Relaxed structures: Co2Pt2Ni3

One point defect at a time was put into Co2Pt2Ni3: C interstitial; O interstitial. The perfect cell has 28 atoms. Its lattice was held, and the atoms relaxed.

Co2Pt2Ni3 (C2/m), spin-polarized, relaxed in r2SCAN:
{"group": "C2/m", "cell": {"a": 8.091, "b": 3.655, "c": 5.832, "beta": 99.39}, "sites": [["Co", "4i", 0.149, 0, 0.4304], ["Ni", "2a", 0, 0, 0], ["Ni", "4i", 0.2122, 0.5, 0.145], ["Pt", "4i", 0.0734, 0.5, 0.7229]]}

A neutral C interstitial in Co2Pt2Ni3 (C2/m), 28-atom cell, spin-polarized, relaxed in r2SCAN:
29
Lattice="0.9143 3.655 -5.7602 0.9143 -3.655 -5.7602 -8.0907 0 0.0525" pbc="T T T"
Ni -6.244 0 -11.445
Ni -0.576 0 -10.742
Pt -3.165 0 -9.949
C -1.348 0 -9.078
Co -5.486 0 -8.98
Co -3.978 -1.848 -8.21
Co 0.241 0 -8.158
Co -3.978 1.848 -8.21
Pt -6.331 -1.85 -7.291
Pt -2.32 0 -7.283
Pt -6.331 1.85 -7.291
Ni -0.666 -1.85 -6.556
Ni -4.738 0 -6.559
Ni -0.666 1.85 -6.556
Ni -3.16 -1.816 -5.768
Ni 0.914 0 -5.762
Ni -3.16 1.816 -5.768
Ni -5.607 -1.81 -4.884
Ni -1.554 0 -4.89
Ni -5.607 1.81 -4.884
Pt 0.091 -1.789 -4.149
Pt -3.993 0 -4.143
Pt 0.091 1.789 -4.149
Co -2.339 -1.758 -3.271
Co -2.339 1.758 -3.271
Co -6.36 0 -3.228
Co -0.807 0 -2.45
Pt -3.207 0 -1.594
Ni -5.627 0 -0.82

A neutral C interstitial in Co2Pt2Ni3 (C2/m), 28-atom cell, spin-polarized, relaxed in PBEsol:
29
Lattice="0.8738 3.593 -5.7061 0.8738 -3.593 -5.7061 -8.1055 0 -0.0071" pbc="T T T"
Ni -6.338 0 -11.4
Ni -0.653 0 -10.677
Pt -3.244 0 -9.859
Co -5.57 0 -8.956
C -1.409 0 -9.001
Co -4.036 -1.819 -8.155
Co -4.036 1.819 -8.155
Co 0.167 0 -8.093
Pt -6.391 -1.814 -7.299
Pt -6.391 1.814 -7.299
Pt -2.381 0 -7.231
Ni -0.711 -1.813 -6.511
Ni -4.794 0 -6.541
Ni -0.711 1.813 -6.511
Ni -3.211 -1.798 -5.735
Ni -7.23 0 -5.716
Ni -3.211 1.798 -5.735
Ni -5.657 -1.782 -4.887
Ni -1.587 0 -4.864
Ni -5.657 1.782 -4.887
Pt 0.052 -1.764 -4.108
Pt -4.037 0 -4.127
Pt 0.052 1.764 -4.108
Co -2.366 -1.734 -3.271
Co -6.403 0 -3.254
Co -2.366 1.734 -3.271
Co -0.82 0 -2.432
Pt -3.222 0 -1.617
Ni -5.645 0 -0.848

A neutral O interstitial in Co2Pt2Ni3 (C2/m), 28-atom cell, spin-polarized, relaxed in r2SCAN:
29
Lattice="0.9143 3.655 -5.7602 0.9143 -3.655 -5.7602 -8.0907 0 0.0525" pbc="T T T"
Ni -0.672 0.025 -10.701
Pt -3.123 -0.075 -9.954
Co -5.477 -0.011 -9.02
Co -3.998 -1.827 -8.251
Co -3.948 1.827 -8.258
Co 0.125 -0.039 -8.248
O -0.376 1.827 -8.109
Pt -2.337 -0.035 -7.377
Pt -6.353 -1.827 -7.289
Pt -6.224 1.827 -7.318
Ni -0.694 -1.827 -6.641
Ni -4.731 -0.007 -6.601
Ni -0.795 1.827 -6.355
Ni -3.2 -1.827 -5.812
Ni 0.903 0.024 -5.774
Ni -3.204 1.827 -5.796
Ni 0.903 3.631 -5.774
Ni -5.577 -1.827 -4.906
Ni -1.587 -0.025 -4.941
Ni -5.675 1.827 -4.909
Pt 0.133 -1.827 -4.276
Pt -4.037 0.075 -4.194
Pt 0.041 1.827 -4.103
Co -2.661 -1.827 -3.519
Co -6.392 0.011 -3.26
Co -2.35 1.827 -3.304
Co -0.789 0.039 -2.488
Pt -3.251 0.035 -1.617
Ni -5.646 0.007 -0.841

A neutral O interstitial in Co2Pt2Ni3 (C2/m), 28-atom cell, spin-polarized, relaxed in PBEsol:
29
Lattice="0.8738 3.593 -5.7061 0.8738 -3.593 -5.7061 -8.1055 0 -0.0071" pbc="T T T"
Ni -0.762 0.026 -10.615
Pt -3.21 -0.052 -9.879
Co -5.557 -0.016 -9.003
Co -4.053 -1.797 -8.203
Co 0.064 -0.018 -8.178
Co -4.003 1.797 -8.211
O -0.428 1.797 -8.02
Pt -6.415 -1.797 -7.304
Pt -2.388 -0.03 -7.347
Pt -6.287 1.797 -7.332
Ni -0.753 -1.797 -6.585
Ni -4.792 -0.012 -6.58
Ni -0.851 1.797 -6.292
Ni -3.252 -1.797 -5.781
Ni -3.258 1.797 -5.769
Ni 0.862 0.028 -5.727
Ni 0.862 3.565 -5.727
Ni -5.64 -1.797 -4.913
Ni -1.636 -0.026 -4.909
Ni -5.711 1.797 -4.912
Pt 0.089 -1.797 -4.233
Pt -4.083 0.052 -4.173
Pt 0 1.797 -4.064
Co -2.628 -1.797 -3.485
Co -6.431 0.016 -3.297
Co -2.39 1.797 -3.309
Co -0.809 0.018 -2.472
Pt -3.262 0.03 -1.641
Ni -5.666 0.012 -0.874
